Relaxed structures: Cu2ZnSnS4

In Cu2ZnSnS4, one Zn atom in 4 was replaced by Mn, Pt or Pb. All runs used one cell of 32 atoms, in which the atoms and the lattice relaxed.

Mn substituting for Zn in Cu2ZnSnS4 (I-4), 1 in 4, spin-polarized, relaxed in r2SCAN:
{"group": "I-4", "cell": {"a": 7.668, "c": 21.716}, "sites": [["Cu", "4e", 0, 0, 0.2513], ["Cu", "4f", 0, 0.5, 0.5003], ["Cu", "8g", 0.2486, 0.2492, 0.8744], ["Mn", "2b", 0, 0, 0.5], ["S", "8g", 0.0104, 0.7522, 0.6892], ["S", "8g", 0.0105, 0.258, 0.4378], ["S", "8g", 0.0108, 0.2529, 0.9395], ["S", "8g", 0.0118, 0.7547, 0.1906], ["Sn", "8g", 0.2478, 0.2488, 0.1257], ["Zn", "2a", 0, 0, 0], ["Zn", "2c", 0, 0.5, 0.25], ["Zn", "2d", 0, 0.5, 0.75]]}

Mn substituting for Zn in Cu2ZnSnS4 (I-4), 1 in 4, spin-polarized, relaxed in PBEsol:
{"group": "I-4", "cell": {"a": 7.607, "c": 21.528}, "sites": [["Cu", "4e", 0, 0, 0.2508], ["Cu", "4f", 0, 0.5, 0.5], ["Cu", "8g", 0.2496, 0.7504, 0.1252], ["Mn", "2b", 0, 0, 0.5], ["S", "8g", 0.0135, 0.754, 0.6897], ["S", "8g", 0.0138, 0.2542, 0.94], ["S", "8g", 0.0141, 0.2561, 0.4393], ["S", "8g", 0.0147, 0.7554, 0.1905], ["Sn", "8g", 0.2486, 0.2499, 0.1252], ["Zn", "2a", 0, 0, 0], ["Zn", "2c", 0, 0.5, 0.25], ["Zn", "2d", 0, 0.5, 0.75]]}

Mn substituting for Zn in Cu2ZnSnS4 (I-4), 1 in 4, spin-polarized, relaxed in r2SCAN+rVV10:
{"group": "I-4", "cell": {"a": 7.634, "c": 21.626}, "sites": [["Cu", "4e", 0, 0, 0.2514], ["Cu", "4f", 0, 0.5, 0.5004], ["Cu", "8g", 0.2485, 0.2491, 0.8744], ["Mn", "2b", 0, 0, 0.5], ["S", "8g", 0.0109, 0.7523, 0.6893], ["S", "8g", 0.0111, 0.2582, 0.4379], ["S", "8g", 0.0114, 0.253, 0.9396], ["S", "8g", 0.0123, 0.7549, 0.1907], ["Sn", "8g", 0.2477, 0.2488, 0.1257], ["Zn", "2a", 0, 0, 0], ["Zn", "2c", 0, 0.5, 0.25], ["Zn", "2d", 0, 0.5, 0.75]]}

Mn substituting for Zn in Cu2ZnSnS4 (I-4), 1 in 4, spin-polarized, relaxed in HSE06:
{"group": "I-4", "cell": {"a": 7.726, "c": 21.855}, "sites": [["Cu", "4e", 0, 0, 0.2515], ["Cu", "4f", 0, 0.5, 0.5006], ["Cu", "8g", 0.2484, 0.2493, 0.8743], ["Mn", "2b", 0, 0, 0.5], ["S", "8g", 0.0058, 0.7505, 0.6886], ["S", "8g", 0.0058, 0.2575, 0.4368], ["S", "8g", 0.0064, 0.2512, 0.9388], ["S", "8g", 0.0076, 0.7534, 0.1901], ["Sn", "8g", 0.2474, 0.2484, 0.1259], ["Zn", "2a", 0, 0, 0], ["Zn", "2c", 0, 0.5, 0.25], ["Zn", "2d", 0, 0.5, 0.75]]}

Pt substituting for Zn in Cu2ZnSnS4 (I-4), 1 in 4, spin-polarized, relaxed in r2SCAN:
{"group": "I-4", "cell": {"a": 7.647, "c": 21.701}, "sites": [["Cu", "4e", 0, 0, 0.252], ["Cu", "4f", 0, 0.5, 0.0024], ["Cu", "8g", 0.248, 0.7494, 0.1251], ["Pt", "2b", 0, 0, 0.5], ["S", "8g", 0.0095, 0.2535, 0.9397], ["S", "8g", 0.0099, 0.7523, 0.6885], ["S", "8g", 0.0132, 0.7558, 0.1909], ["S", "8g", 0.0164, 0.2558, 0.4399], ["Sn", "8g", 0.2461, 0.2539, 0.1246], ["Zn", "2a", 0, 0, 0], ["Zn", "2c", 0, 0.5, 0.25], ["Zn", "2d", 0, 0.5, 0.75]]}

Pt substituting for Zn in Cu2ZnSnS4 (I-4), 1 in 4, spin-polarized, relaxed in PBEsol:
{"group": "I-4", "cell": {"a": 7.596, "c": 21.547}, "sites": [["Cu", "4e", 0, 0, 0.252], ["Cu", "4f", 0, 0.5, 0.0017], ["Cu", "8g", 0.2482, 0.7506, 0.1251], ["Pt", "2b", 0, 0, 0.5], ["S", "8g", 0.0121, 0.2547, 0.9401], ["S", "8g", 0.0129, 0.7535, 0.6888], ["S", "8g", 0.0166, 0.7569, 0.1913], ["S", "8g", 0.0203, 0.256, 0.4408], ["Sn", "8g", 0.2452, 0.7458, 0.3755], ["Zn", "2a", 0, 0, 0], ["Zn", "2c", 0, 0.5, 0.25], ["Zn", "2d", 0, 0.5, 0.75]]}

Pt substituting for Zn in Cu2ZnSnS4 (I-4), 1 in 4, spin-polarized, relaxed in r2SCAN+rVV10:
{"group": "I-4", "cell": {"a": 7.615, "c": 21.608}, "sites": [["Cu", "4e", 0, 0, 0.2522], ["Cu", "4f", 0, 0.5, 0.0022], ["Cu", "8g", 0.2478, 0.75, 0.1252], ["Pt", "2b", 0, 0, 0.5], ["S", "8g", 0.0098, 0.2537, 0.9397], ["S", "8g", 0.0103, 0.7523, 0.6884], ["S", "8g", 0.0135, 0.7561, 0.191], ["S", "8g", 0.0174, 0.2562, 0.4399], ["Sn", "8g", 0.2457, 0.746, 0.3755], ["Zn", "2a", 0, 0, 0], ["Zn", "2c", 0, 0.5, 0.25], ["Zn", "2d", 0, 0.5, 0.75]]}

Pb substituting for Zn in Cu2ZnSnS4 (I-4), 1 in 4, relaxed in r2SCAN:
{"group": "I-4", "cell": {"a": 7.731, "c": 22.075}, "sites": [["Cu", "4e", 0, 0, 0.257], ["Cu", "4f", 0, 0.5, 0.5007], ["Cu", "8g", 0.2381, 0.2456, 0.8714], ["Pb", "2b", 0, 0, 0.5], ["S", "8g", 0.0085, 0.7475, 0.6881], ["S", "8g", 0.009, 0.2526, 0.9396], ["S", "8g", 0.0107, 0.2872, 0.4264], ["S", "8g", 0.0134, 0.7621, 0.1953], ["Sn", "8g", 0.2398, 0.2427, 0.1291], ["Zn", "2a", 0, 0, 0], ["Zn", "2c", 0, 0.5, 0.25], ["Zn", "2d", 0, 0.5, 0.75]]}

Pb substituting for Zn in Cu2ZnSnS4 (I-4), 1 in 4, relaxed in PBEsol:
{"group": "I-4", "cell": {"a": 7.672, "c": 21.91}, "sites": [["Cu", "4e", 0, 0, 0.2568], ["Cu", "4f", 0, 0.5, 0.5011], ["Cu", "8g", 0.237, 0.2452, 0.8715], ["Pb", "2b", 0, 0, 0.5], ["S", "8g", 0.0118, 0.2538, 0.9401], ["S", "8g", 0.0121, 0.7489, 0.6884], ["S", "8g", 0.0142, 0.2893, 0.4269], ["S", "8g", 0.0158, 0.763, 0.1955], ["Sn", "8g", 0.2405, 0.2432, 0.129], ["Zn", "2a", 0, 0, 0], ["Zn", "2c", 0, 0.5, 0.25], ["Zn", "2d", 0, 0.5, 0.75]]}

Pb substituting for Zn in Cu2ZnSnS4 (I-4), 1 in 4, relaxed in r2SCAN+rVV10:
{"group": "I-4", "cell": {"a": 7.694, "c": 21.982}, "sites": [["Cu", "4e", 0, 0, 0.2575], ["Cu", "4f", 0, 0.5, 0.5007], ["Cu", "8g", 0.2371, 0.2454, 0.8715], ["Pb", "2b", 0, 0, 0.5], ["S", "8g", 0.0091, 0.7473, 0.688], ["S", "8g", 0.0094, 0.2528, 0.9399], ["S", "8g", 0.0115, 0.2876, 0.4263], ["S", "8g", 0.014, 0.7626, 0.1955], ["Sn", "8g", 0.2396, 0.2425, 0.1291], ["Zn", "2a", 0, 0, 0], ["Zn", "2c", 0, 0.5, 0.25], ["Zn", "2d", 0, 0.5, 0.75]]}

Pb substituting for Zn in Cu2ZnSnS4 (I-4), 1 in 4, relaxed in HSE06:
{"group": "I-4", "cell": {"a": 7.783, "c": 22.217}, "sites": [["Cu", "4e", 0, 0, 0.2572], ["Cu", "4f", 0, 0.5, 0.5016], ["Cu", "8g", 0.2403, 0.2466, 0.8715], ["Pb", "2b", 0, 0, 0.5], ["S", "8g", 0.0028, 0.7459, 0.6875], ["S", "8g", 0.0044, 0.2499, 0.9385], ["S", "8g", 0.0056, 0.2854, 0.4266], ["S", "8g", 0.0099, 0.7606, 0.1947], ["Sn", "8g", 0.2385, 0.2432, 0.1292], ["Zn", "2a", 0, 0, 0], ["Zn", "2c", 0, 0.5, 0.25], ["Zn", "2d", 0, 0.5, 0.75]]}
